Relaxed structures: NiAl

In NiAl, every Ni atom was replaced by Co or Cu. Each began in the structure of NiAl, and the atoms and the lattice relaxed within its symmetry.

NiAl (Pm-3m), relaxed in MS2 (GPAW):
{"group": "Pm-3m", "cell": {"a": 2.863}, "sites": [["Al", "1a", 0, 0, 0], ["Ni", "1b", 0.5, 0.5, 0.5]]}

CoAl (Pm-3m), relaxed in MS2 (GPAW):
{"group": "Pm-3m", "cell": {"a": 2.828}, "sites": [["Al", "1a", 0, 0, 0], ["Co", "1b", 0.5, 0.5, 0.5]]}

CuAl (Pm-3m), unstable to distortion according to a learned potential, relaxed in MS2 (GPAW):
{"group": "Pm-3m", "cell": {"a": 2.956}, "sites": [["Al", "1a", 0, 0, 0], ["Cu", "1b", 0.5, 0.5, 0.5]]}

CuAl (Pm-3m), held on the lattice of NiAl, relaxed in PBEsol (VASP):
{"group": "Pm-3m", "cell": {"a": 2.862}, "sites": [["Al", "1a", 0, 0, 0], ["Cu", "1b", 0.5, 0.5, 0.5]]}

CuAl (Pm-3m), held on the lattice of NiAl, relaxed in MS2 (GPAW):
{"group": "Pm-3m", "cell": {"a": 2.863}, "sites": [["Al", "1a", 0, 0, 0], ["Cu", "1b", 0.5, 0.5, 0.5]]}
